Trigonal LaInF6 from first principles

LaInF6 was built from YRhF6 (R-3) by replacing Y by La, then replacing Rh by In.

Method
Our DFT code relaxed the cell in PBEsol, with our DFT code's soft PAW datasets, plane waves to 420 eV, Gaussian smearing of 0.02 eV. That geometry also served for the hybrid HSE06 (VASP). A copy was also relaxed with the machine-learned potential SevenNet-l3i5 and r2SCAN (our DFT code).

Computing times, on virtual CPUs of a shared Intel Xeon server
Method | k-points | One run
PBEsol (our DFT code) | 6×6×6 | 51 s on 1 CPU
r2SCAN (our DFT code) | 6×6×6 | 56 s on 1 CPU
MGGAC (VASP) | 6×6×6 | not given
r2SCAN0 (VASP) | 3×3×3 | not given
HSE06 (VASP) | 3×3×3 | not given
HSE06+BSE (VASP) | 4×4×4 | not given
SevenNet-l3i5 | n/a | under 1 s on 1 CPU
One run is the wall time to compute the 8-atom cell from scratch, at fixed geometry with those k-points, plus any analysis of its bands, orbitals and charges, which differs between methods. The time of a method with +BSE in its name includes its semilocal bands and screening, but not the run whose gap it borrows.

Structure
The crystal is trigonal (R-3). Its primitive cell in extended XYZ format, in Å:
8
Lattice="3.0965 1.7878 5.0718 -3.0965 1.7878 5.0718 0 -3.5755 5.0718" pbc="T T T"
F -0.138 -1.693 6.407
F 0.138 1.693 8.809
F -1.397 0.966 6.407
F 1.397 -0.966 8.809
F 1.535 0.727 6.407
F -1.535 -0.727 8.809
La 0 0 0
In 0 0 7.608

La has 6 F at 2.31 Å; In has 6 F at 2.08 Å.

Stability
At 0 K, PBEsol finds no imaginary vibration at the zone centre, though r2SCAN finds a vibration that is very soft or unstable. PBEsol in the program VASP relaxes the crystal into a higher symmetry, or very nearly so.

Properties
Property | PBEsol | HSE06 | SevenNet-l3i5 | r2SCAN
Band gap (eV) | 6.09 | 8.12 | n/a | 6.92
Formation energy (eV/atom) | −3.277 | n/a | −3.366 | −3.563
Volume per atom (Å³) | 21.06 | n/a | 21.34 | 21.38
Mean static permittivity | 6.3 | n/a | n/a | 6.0
Bulk modulus (GPa) | 22 | n/a | 34 | n/a
Harmonic-mean electron mass (m_e) | 0.846 | n/a | n/a | 0.781
Mean electronic permittivity | 2.08 | n/a | n/a | 1.96

In PBEsol the gap is indirect; the valence edge is mainly F p; the conduction edge is mainly La s and In s. Local-orbital AM05 in the program SIESTA has no result, as its relaxation didn't settle in 14 steps.